Trigonal AlB6P7 from first principles

AlB6P7 was derived from AlB6N7 (R3; itself made from BN by substitution) by replacing N by P.

We optimised the atoms and lattice with plane-wave HSE06 in VASP, keeping the symmetry. We then ran SCAN (VASP) on the result. For comparison we relaxed it with r2SCAN (VASP) and the machine-learned potential PET-OMat-S.

Computing times, on virtual CPUs of a shared Intel Xeon server
Method | k-points | One run
HSE06 (VASP) | 3×3×3 | 7.8 min on 2 CPUs
r2SCAN (VASP) | 4×4×4 | 99 s on 1 CPU
SCAN (VASP) | 4×4×4 | 2.4 min on 1 CPU
TASK (VASP) | 4×4×4 | 66 s on 1 CPU
r2SCANh (VASP) | 2×2×2 | 81 s on 1 CPU
HSE06+BSE (VASP) | 5×5×5 | 13 min on 16 CPUs
PET-OMat-S | n/a | under 1 s on 1 CPU
One run is the wall time to compute the 14-atom cell from scratch, at fixed geometry with those k-points, plus any analysis of its bands, orbitals and charges, which differs between methods. Semilocal runs correct the energies, forces and stresses of HSE06 (VASP) for a coarse k-mesh, and a single run's time leaves them out. The time of a method with +BSE in its name includes its semilocal bands and screening, but not the run whose gap it borrows.

The cell's proportions changed by 55% as it relaxed. The formation energy's elemental references include orthorhombic P. The HSE06 k-mesh is coarse, which can put its gap about 0.05 eV off.

Band gap (eV): HSE06 gives 1.99, r2SCAN gives 1.50, SCAN gives 1.57
Formation energy (eV/atom): HSE06 gives −0.398, r2SCAN gives −0.403, PET-OMat-S gives −0.335
Volume per atom (Å³): HSE06 gives 12.64, r2SCAN gives 12.75, PET-OMat-S gives 12.89
Bulk modulus (GPa): PET-OMat-S gives 134
Harmonic-mean electron mass (m_e): r2SCAN gives 0.328
Harmonic-mean hole mass (m_e): r2SCAN gives 0.29

In HSE06 the gap is indirect; the valence edge is mainly P p and B p. Excitons were added by the Bethe-Salpeter equation (HSE06+BSE, in VASP), on r2SCAN bands moved rigidly to the gap of HSE06. The equation's k-mesh and limited bands can put its refractive index 5% off, or 10% near the absorption edge. HSE06's gap is often 1 to 3 eV too narrow in a wide-gap crystal, and about 1 eV in a thin film, which puts the excitons too low by as much, and an index up to 15% too high. In HSE06+BSE, the mean refractive index at 589 nm is 3.29.

At 0 K, PET-OMat-S finds no imaginary vibration at the zone centre.

data_AlB6P7
_symmetry_space_group_name_H-M 'R3'
_symmetry_Int_Tables_number 146
_cell_length_a 8.706
_cell_length_b 8.706
_cell_length_c 8.089
_cell_angle_alpha 90
_cell_angle_beta 90
_cell_angle_gamma 120
loop_
_atom_site_label
_atom_site_fract_x
_atom_site_fract_y
_atom_site_fract_z
B1 0.4289 0.2888 0.0338
B2 0.1413 0.4307 0.0494
P1 0 0 0.3227
P2 0.4004 0.2771 0.2765
P3 0.1394 0.4276 0.2946
Al1 0 0 0.0414

Al has 4 P at 2.26 to 2.28 Å; B has 4 P at 1.95 to 2.00 Å.